Cu2GeTe3 (Cmc21)

Cu2GeTe3 was derived from Cu2GeSe3 (Cmc21) by replacing Se by Te.

Method
We optimised the atoms and lattice with plane-wave r2SCAN in VASP, keeping the symmetry. For comparison we relaxed it with PBEsol (VASP) and the machine-learned potential MACE-MPA-0.

Computing times, on virtual CPUs of a shared Intel Xeon server
Method | k-points | One run
r2SCAN (VASP) | 5×5×5 | 4.5 min on 16 CPUs
PBEsol (VASP) | 5×5×5 | 3 min on 4 CPUs
r2SCAN+D3(BJ) (VASP) | 5×5×5 | 6.2 min on 8 CPUs
MACE-MPA-0 | n/a | under 1 s on 1 CPU
One run is the wall time to compute the 12-atom cell from scratch, at fixed geometry with those k-points, plus any analysis of its bands, orbitals and charges, which differs between methods.

Optical values are for the mean permittivity over polarisations, from direct transitions, broadened by 0.1 eV or more, and lack excitons, local fields and phonons. They have a k-mesh of their own (8×8×8), which can leave them a few per cent off. Free electrons have Gaussian fillings of 0.2 eV here, and an assumed damping of 0.1 eV. In tests on known metals, the reflectance of orange or red light was typically 5 points off, but up to 30 in coloured ones such as copper and gold. In tests on known crystals, the index and extinction at 193 nm were typically 0.1 off, and at times 0.6.

Structure
The crystal is orthorhombic (Cmc21). Its primitive cell in extended XYZ format, in Å:
12
Lattice="-6.3208 0 3.6442 -6.3208 0 -3.6442 0 -6.9816 0" pbc="T T T"
Cu -2.113 -6.965 -1.198
Cu -10.529 -3.474 1.198
Cu -10.529 -6.965 -1.198
Cu -2.113 -3.474 1.198
Ge -6.321 -3.359 1.251
Ge -6.321 -6.85 -1.251
Te -6.321 -6.078 1.312
Te -6.321 -2.587 -1.312
Te -2.165 -2.549 -1.198
Te -10.476 -6.04 1.198
Te -10.476 -2.549 -1.198
Te -2.165 -6.04 1.198

Stability
At 0 K, MACE-MPA-0 finds no imaginary vibration at the zone centre.

Properties
Formation energy (eV/atom): r2SCAN gives −0.110, PBEsol gives −0.039, MACE-MPA-0 gives −0.117
Volume per atom (Å³): r2SCAN gives 26.80, PBEsol gives 26.22, MACE-MPA-0 gives 27.77
Reflectance at 589 nm (%): r2SCAN gives 36.4, PBEsol gives 39.0
Refractive index at 589 nm: r2SCAN gives 3.24, PBEsol gives 3.37
Extinction coefficient at 193 nm: r2SCAN gives 2.19, PBEsol gives 2.40
Bulk modulus (GPa): MACE-MPA-0 gives 43

It has no band gap in r2SCAN, and the states at the Fermi level are mainly Te p and Cu d.

Experiment
A sample of this composition has been made, with a cell that fits Imm2 (Delgado et al., 2007).